Triclinic C10H7I2NO3S from first principles

This crystal was modelled from C10H7Br2NO3S (P-1) by replacing Br by I.

HSE06+D3: hybrid DFT (VASP), gave the structure
r2SCAN+D3(BJ): meta-GGA DFT (our DFT code), relaxed for itself

Computing times, on virtual CPUs of a shared Intel Xeon server
Method | k-points | One run
HSE06+D3 (VASP) | 4×2×1 | not given
r2SCAN+D3(BJ) (our DFT code) | 5×3×1 | 93 s on 2 CPUs
r2SCAN (VASP) | 5×3×1 | not given
TASK (VASP) | 5×3×1 | not given
DD-RSH-CAM (our DFT code) | 3×2×1 | 2.5 min on 2 CPUs
One run is the wall time to compute the 48-atom cell from scratch, at fixed geometry with those k-points, plus any analysis of its bands, orbitals and charges, which differs between methods. One run of DD-RSH-CAM (our DFT code) leaves out the run for its permittivity. Semilocal runs correct the energies, forces and stresses of HSE06+D3 (VASP) for a coarse k-mesh, and a single run's time leaves them out.

An atom moved by 0.9 Å as the cell relaxed, so its bonds may not be those that it was built with. Spin-orbit coupling is left out of the properties listed below, though the crystal holds I. The formation energy's elemental references include diamond-cubic C, the I2 molecule and the S8 molecule. HSE06+D3 (VASP): In tests on layered crystals, this functional mostly had a layer's own lattice within 1%, but put the layers 2 to 3% too far apart. The HSE06+D3 k-mesh is coarse, which can put its gap about 0.05 eV off.

data_C10H7I2NO3S
_symmetry_space_group_name_H-M 'P-1'
_symmetry_Int_Tables_number 2
_cell_length_a 4.815
_cell_length_b 7.974
_cell_length_c 17.474
_cell_angle_alpha 86.39
_cell_angle_beta 86.28
_cell_angle_gamma 77.93
loop_
_atom_site_label
_atom_site_fract_x
_atom_site_fract_y
_atom_site_fract_z
H1 0.4741 0.6491 0.0155
H2 0.2139 0.8096 0.0567
H3 0.1628 0.5974 0.0609
H4 0.8646 0.3894 0.0826
H5 0.131 0.2337 0.0401
H6 0.8257 0.0134 0.0701
H7 0.5649 0.166 0.1131
C1 0.2449 0.6941 0.0244
C2 0.9009 0.2718 0.0511
C3 0.7948 0.1323 0.1004
C4 0.9361 0.0919 0.1749
C5 0.1355 0.027 0.6909
C6 0.2635 0.1686 0.6579
C7 0.3732 0.2429 0.7176
C8 0.316 0.1535 0.7907
C9 0.2933 0.2495 0.5874
C10 0.5126 0.6185 0.3063
N1 0.1691 0.0246 0.7718
O1 0.1306 0.1546 0.1922
O2 0.3688 0.1828 0.8544
O3 0.972 0.0713 0.341
S1 0.4576 0.417 0.5968
I1 0.1701 0.2015 0.4824
I2 0.3413 0.4531 0.2477

Property | Method and value
Band gap (eV) | HSE06+D3 gives 3.39, r2SCAN+D3(BJ) gives 2.59
Formation energy (eV/atom) | r2SCAN+D3(BJ) gives −0.241
Volume per atom (Å³) | HSE06+D3 gives 13.62, r2SCAN+D3(BJ) gives 13.09

In HSE06+D3 the gap is indirect; the valence edge is mainly I p and C p; the conduction edge is mainly C p and O p. The hybrid DD-RSH-CAM in our DFT code disagrees on the band gap, giving 4.86 eV.

At 0 K, the machine-learned potential SevenNet-0+D3(BJ) finds no imaginary vibration at the zone centre.